Relaxed structures: RbGaSbH

In RbGaSbH, every Ga atom was replaced by Al, Sc or In. Each began in the structure of RbGaSbH, and the atoms and the lattice relaxed within its symmetry.

RbGaSbH (P3m1), relaxed in WC (Quantum ESPRESSO):
{"group": "P3m1", "cell": {"a": 4.369, "c": 6.209}, "sites": [["Ga", "1b", "1/3", "2/3", 0.4166], ["H", "1b", "1/3", "2/3", 0.1531], ["Rb", "1a", 0, 0, 0.0034], ["Sb", "1c", "2/3", "1/3", 0.5624]]}

RbGaSbH (P3m1), relaxed in r2SCAN+D3(BJ) (our DFT code):
{"group": "P3m1", "cell": {"a": 4.375, "c": 6.203}, "sites": [["Ga", "1b", "1/3", "2/3", 0.417], ["H", "1b", "1/3", "2/3", 0.1556], ["Rb", "1a", 0, 0, 0.0022], ["Sb", "1c", "2/3", "1/3", 0.5607]]}

RbGaSbH (P3m1), relaxed in LDA (CP2K):
{"group": "P3m1", "cell": {"a": 4.33, "c": 6.026}, "sites": [["Ga", "1b", "1/3", "2/3", 0.4166], ["H", "1b", "1/3", "2/3", 0.1483], ["Rb", "1a", 0, 0, 0.0048], ["Sb", "1c", "2/3", "1/3", 0.5658]]}

RbAlSbH (P3m1), relaxed in PBEsol (our DFT code):
{"group": "P3m1", "cell": {"a": 4.399, "c": 6.233}, "sites": [["Al", "1b", "1/3", "2/3", 0.4217], ["H", "1b", "1/3", "2/3", 0.1552], ["Rb", "1a", 0, 0, 0.9971], ["Sb", "1c", "2/3", "1/3", 0.5615]]}

RbAlSbH (P3m1), relaxed in WC (Quantum ESPRESSO):
{"group": "P3m1", "cell": {"a": 4.403, "c": 6.244}, "sites": [["Al", "1b", "1/3", "2/3", 0.4217], ["H", "1b", "1/3", "2/3", 0.1554], ["Rb", "1a", 0, 0, 0.9967], ["Sb", "1c", "2/3", "1/3", 0.5617]]}

RbAlSbH (P3m1), relaxed in LDA (CP2K):
{"group": "P3m1", "cell": {"a": 4.359, "c": 6.035}, "sites": [["Al", "1b", "1/3", "2/3", 0.4214], ["H", "1b", "1/3", "2/3", 0.1506], ["Rb", "1a", 0, 0, 0.9993], ["Sb", "1c", "2/3", "1/3", 0.5642]]}

RbScSbH (P3m1), relaxed in PBEsol (our DFT code):
{"group": "P3m1", "cell": {"a": 4.724, "c": 6.249}, "sites": [["H", "1b", "1/3", "2/3", 0.1437], ["Rb", "1a", 0, 0, 0.9918], ["Sb", "1c", "2/3", "1/3", 0.5519], ["Sc", "1b", "1/3", "2/3", 0.4481]]}

RbScSbH (P3m1), relaxed in WC (Quantum ESPRESSO):
{"group": "P3m1", "cell": {"a": 4.72, "c": 6.269}, "sites": [["H", "1b", "1/3", "2/3", 0.1445], ["Rb", "1a", 0, 0, 0.9912], ["Sb", "1c", "2/3", "1/3", 0.5525], ["Sc", "1b", "1/3", "2/3", 0.4474]]}

RbScSbH (P3m1), relaxed in LDA (CP2K):
{"group": "P3m1", "cell": {"a": 4.696, "c": 5.932}, "sites": [["H", "1b", "1/3", "2/3", 0.1362], ["Rb", "1a", 0, 0, 0.9973], ["Sb", "1c", "2/3", "1/3", 0.5509], ["Sc", "1b", "1/3", "2/3", 0.4511]]}

RbInSbH (P3m1), relaxed in PBEsol (our DFT code):
{"group": "P3m1", "cell": {"a": 4.601, "c": 6.312}, "sites": [["H", "1b", "1/3", "2/3", 0.1353], ["In", "1b", "1/3", "2/3", 0.4244], ["Rb", "1a", 0, 0, 0.9943], ["Sb", "1c", "2/3", "1/3", 0.5816]]}

RbInSbH (P3m1), relaxed in WC (Quantum ESPRESSO):
{"group": "P3m1", "cell": {"a": 4.605, "c": 6.312}, "sites": [["H", "1b", "1/3", "2/3", 0.1349], ["In", "1b", "1/3", "2/3", 0.4241], ["Rb", "1a", 0, 0, 0.9947], ["Sb", "1c", "2/3", "1/3", 0.5817]]}

RbInSbH (P3m1), relaxed in r2SCAN+D3(BJ) (our DFT code):
{"group": "P3m1", "cell": {"a": 4.622, "c": 6.286}, "sites": [["H", "1b", "1/3", "2/3", 0.1355], ["In", "1b", "1/3", "2/3", 0.4248], ["Rb", "1a", 0, 0, 0.9952], ["Sb", "1c", "2/3", "1/3", 0.5801]]}

RbInSbH (P3m1), relaxed in LDA (CP2K):
{"group": "P3m1", "cell": {"a": 4.569, "c": 6.052}, "sites": [["H", "1b", "1/3", "2/3", 0.1263], ["In", "1b", "1/3", "2/3", 0.4233], ["Rb", "1a", 0, 0, 0.9992], ["Sb", "1c", "2/3", "1/3", 0.5867]]}

RbInSbH (P3m1), held on the lattice of RbGaSbH, relaxed in r2SCAN (our DFT code):
{"group": "P3m1", "cell": {"a": 4.395, "c": 6.304}, "sites": [["H", "1b", "1/3", "2/3", 0.1336], ["In", "1b", "1/3", "2/3", 0.4193], ["Rb", "1a", 0, 0, 0.9942], ["Sb", "1c", "2/3", "1/3", 0.5883]]}

RbInSbH (P3m1), held on the lattice of RbGaSbH, relaxed in PBEsol (our DFT code):
{"group": "P3m1", "cell": {"a": 4.365, "c": 6.213}, "sites": [["H", "1b", "1/3", "2/3", 0.1288], ["In", "1b", "1/3", "2/3", 0.4189], ["Rb", "1a", 0, 0, 0.9952], ["Sb", "1c", "2/3", "1/3", 0.5926]]}

RbInSbH (P3m1), held on the lattice of RbGaSbH, relaxed in WC (Quantum ESPRESSO):
{"group": "P3m1", "cell": {"a": 4.369, "c": 6.209}, "sites": [["H", "1b", "1/3", "2/3", 0.1281], ["In", "1b", "1/3", "2/3", 0.4185], ["Rb", "1a", 0, 0, 0.9961], ["Sb", "1c", "2/3", "1/3", 0.5928]]}

RbInSbH (P3m1), held on the lattice of RbGaSbH, relaxed in LDA (CP2K):
{"group": "P3m1", "cell": {"a": 4.33, "c": 6.027}, "sites": [["H", "1b", "1/3", "2/3", 0.1222], ["In", "1b", "1/3", "2/3", 0.4175], ["Rb", "1a", 0, 0, 0.9996], ["Sb", "1c", "2/3", "1/3", 0.5962]]}
